Relaxed structures: Ta3NbC4

A uniaxial stress strained Ta3NbC4 along [001]. Positive strain is tensile. Indices refer to the conventional cell of the ordered crystal (Pmm2). On the hexagonal axes of the simpler crystal in which Nb and Ta aren't told apart, [001] is of the type <10-10>. The atoms and the rest of the lattice relaxed, so that the only stress is the imposed one.

Ta3NbC4 (Pmm2), +0.5% uniaxial strain along [001], relaxed in PBE (VASP):
{"group": "Pmm2", "cell": {"a": 3.05, "b": 5.751, "c": 5.32}, "sites": [["C", "2g", 0, 0.249, 0.332], ["C", "2h", 0.5, 0.2499, 0.8342], ["Nb", "1d", 0.5, 0.5, 0.4995], ["Ta", "1a", 0, 0, 0.9998], ["Ta", "1b", 0, 0.5, 0.0012], ["Ta", "1c", 0.5, 0, 0.5006]]}

Ta3NbC4 (Pmm2), +1% uniaxial strain along [001], relaxed in PBE (VASP):
{"group": "Pmm2", "cell": {"a": 3.045, "b": 5.748, "c": 5.346}, "sites": [["C", "2g", 0, 0.2489, 0.3317], ["C", "2h", 0.5, 0.2499, 0.8339], ["Nb", "1d", 0.5, 0.5, 0.4997], ["Ta", "1a", 0, 0, 0], ["Ta", "1b", 0, 0.5, 0.0015], ["Ta", "1c", 0.5, 0, 0.5009]]}

Ta3NbC4 (Pmm2), +1.5% uniaxial strain along [001], relaxed in PBE (VASP):
{"group": "Pmm2", "cell": {"a": 3.041, "b": 5.746, "c": 5.373}, "sites": [["C", "2g", 0, 0.2489, 0.3314], ["C", "2h", 0.5, 0.2499, 0.8337], ["Nb", "1d", 0.5, 0.5, 0.4998], ["Ta", "1a", 0, 0, 0.0003], ["Ta", "1b", 0, 0.5, 0.0019], ["Ta", "1c", 0.5, 0, 0.5013]]}

Ta3NbC4 (Pmm2), +1.5% uniaxial strain along [001], other dimensions held, relaxed in PBE (VASP):
{"group": "Pmm2", "cell": {"a": 3.054, "b": 5.755, "c": 5.373}, "sites": [["C", "2g", 0, 0.2489, 0.3315], ["C", "2h", 0.5, 0.2499, 0.8339], ["Nb", "1d", 0.5, 0.5, 0.4997], ["Ta", "1a", 0, 0, 0.0001], ["Ta", "1b", 0, 0.5, 0.0017], ["Ta", "1c", 0.5, 0, 0.501]]}
